Relaxed structures: CaLaN4

One point defect at a time was put into CaLaN4: La-on-Ca antisite; La vacancy; H interstitial. The perfect cell has 24 atoms. Its lattice was held, and the atoms relaxed.

A neutral La-on-Ca antisite in CaLaN4 (C2), 24-atom cell, relaxed in r2SCAN:
24
Lattice="6.5081 4.0403 0.0041 -6.5081 4.0403 -0.0041 -1.5323 4.0403 6.3442" pbc="T T T"
La 3.254 2.064 0.002
Ca 3.254 6.006 0.002
Ca 0.01 8.043 0.008
N 0.956 2.332 1.235
N -2.226 4.323 1.23
N 4.273 4.347 1.221
N 1.015 6.355 1.214
N -1.735 3.363 1.89
N -5.018 5.415 1.882
N 1.516 5.409 1.874
N -1.735 7.427 1.89
La -0.766 5.676 3.172
La -4.026 7.715 3.188
La 2.494 7.715 3.156
La -0.766 9.692 3.172
N -3.048 5.409 4.471
N -6.305 7.403 4.45
N 0.203 7.427 4.454
N -3.022 9.456 4.458
N -2.548 6.355 5.13
N -5.815 8.364 5.11
N 0.703 8.387 5.128
N -2.488 10.413 5.109
Ca -1.543 8.043 6.336

A neutral La-on-Ca antisite in CaLaN4 (C2), 24-atom cell, relaxed in PBEsol:
24
Lattice="6.4483 4.0039 0.0069 -6.4483 4.0039 -0.0069 -1.5154 4.0039 6.2796" pbc="T T T"
La 3.224 2.052 0.003
Ca 3.224 5.958 0.003
Ca 0.011 7.977 0.007
N 0.942 2.316 1.225
N -2.209 4.29 1.218
N 4.23 4.311 1.21
N 1.001 6.305 1.205
N -1.717 3.328 1.873
N -4.966 5.364 1.86
N 1.508 5.357 1.858
N -1.713 7.356 1.871
La -0.758 5.614 3.14
La 2.47 7.636 3.126
La -0.758 9.596 3.14
La -3.986 7.636 3.153
N -3.024 5.357 4.421
N -6.247 7.332 4.399
N 0.198 7.356 4.409
N -2.998 9.367 4.412
N -2.516 6.305 5.075
N -5.755 8.294 5.055
N 0.703 8.315 5.077
N -2.457 10.324 5.055
Ca -1.526 7.977 6.272

A neutral La vacancy in CaLaN4 (C2), 24-atom cell, relaxed in r2SCAN:
23
Lattice="6.5081 4.0403 0.0041 -6.5081 4.0403 -0.0041 -1.5323 4.0403 6.3442" pbc="T T T"
Ca 0 3.985 0
Ca 0 7.987 0
Ca 3.213 6.088 0.106
N 1.012 2.298 1.17
N -2.181 4.376 1.17
N 4.259 4.351 1.209
N 0.931 6.226 1.158
N -1.742 3.465 1.828
N 1.437 5.326 1.819
N -5.022 5.438 1.856
N -1.734 7.452 1.889
La -0.771 9.762 3.137
La -0.762 5.722 3.207
La -4.02 7.698 3.17
N -3.018 5.438 4.484
N -6.306 7.452 4.451
N 0.21 7.506 4.516
N -2.969 9.366 4.525
N -5.791 8.391 5.135
N -2.544 6.339 5.174
N 0.649 8.416 5.175
N -2.463 10.266 5.186
Ca 1.763 6.088 6.243

A neutral La vacancy in CaLaN4 (C2), 24-atom cell, relaxed in PBEsol:
23
Lattice="6.4483 4.0039 0.0069 -6.4483 4.0039 -0.0069 -1.5154 4.0039 6.2796" pbc="T T T"
Ca 0 3.947 0
Ca 0 7.926 0
Ca 3.185 6.038 0.103
N 1.005 2.277 1.16
N -2.167 4.346 1.162
N 4.213 4.317 1.202
N 0.917 6.181 1.152
N -1.719 3.429 1.815
N 1.428 5.277 1.807
N -4.965 5.377 1.844
N -1.715 7.382 1.87
La -3.982 7.616 3.136
La -0.759 9.665 3.106
La -0.757 5.661 3.174
N -2.999 5.377 4.429
N -6.249 7.382 4.403
N 0.204 7.433 4.465
N -2.944 9.281 4.473
N -2.521 6.281 5.119
N -5.729 8.321 5.078
N 0.652 8.35 5.117
N -2.433 10.185 5.128
Ca 1.748 6.038 6.184

A neutral H interstitial in CaLaN4 (C2), 24-atom cell, relaxed in r2SCAN:
25
Lattice="6.5081 4.0403 0.0041 -6.5081 4.0403 -0.0041 -1.5323 4.0403 6.3442" pbc="T T T"
Ca -6.437 4.072 0.122
N 1.038 2.336 1.187
N -2.241 4.317 1.194
N 4.28 4.347 1.216
N 1.01 6.361 1.195
N -4.992 5.415 1.841
N -1.734 3.379 1.868
N 1.504 5.4 1.85
N -1.735 7.429 1.87
La -0.776 5.671 3.15
La 2.441 7.673 3.114
La -3.999 7.743 3.179
La -0.755 9.712 3.175
N -3.074 5.389 4.432
N -3.02 9.473 4.405
H 4.306 7.258 4.529
N -6.279 7.421 4.472
N 0.192 7.415 4.453
N -2.556 6.314 5.109
N -5.804 8.398 5.109
N 0.709 8.354 5.113
N -2.49 10.484 5.147
Ca -1.55 8.044 6.296
Ca 1.717 10.034 6.327
Ca -4.719 10.064 6.291

A neutral H interstitial in CaLaN4 (C2), 24-atom cell, relaxed in PBEsol:
25
Lattice="6.4483 4.0039 0.0069 -6.4483 4.0039 -0.0069 -1.5154 4.0039 6.2796" pbc="T T T"
Ca -6.384 4.038 0.115
N 1.025 2.326 1.184
N -2.227 4.284 1.19
N 4.234 4.314 1.213
N 0.991 6.304 1.186
N 1.492 5.344 1.836
N -4.942 5.361 1.823
N -1.716 3.341 1.852
N -1.717 7.355 1.853
La -0.768 5.609 3.123
La 2.419 7.6 3.09
La -3.964 7.66 3.147
La -0.74 9.614 3.137
N -3.05 5.336 4.388
H 4.323 7.206 4.426
N -6.225 7.345 4.426
N 0.187 7.342 4.412
N -2.99 9.383 4.376
N -2.526 6.267 5.055
N -5.744 8.329 5.052
N 0.706 8.287 5.062
N -2.473 10.406 5.073
Ca -1.533 7.97 6.238
Ca -4.682 9.977 6.234
Ca 1.702 9.95 6.267
